Relaxed structures: Si

One point defect at a time was put into pure Si: Si vacancy; Si interstitial; Li interstitial. The perfect cell has 32 atoms. Its lattice was held, and the atoms relaxed.

A neutral Si interstitial in Si (Fd-3m), 32-atom cell, relaxed in PBE (Quantum ESPRESSO):
{"group": "I-43m", "cell": {"a": 10.938}, "sites": [["Si", "2a", 0, 0, 0], ["Si", "8c", 0.1309, 0.1309, 0.1309], ["Si", "8c", 0.2446, 0.2446, 0.7554], ["Si", "12d", 0, 0.25, 0.5], ["Si", "12e", 0, 0, 0.2517], ["Si", "24g", 0.124, 0.3751, 0.3751]]}
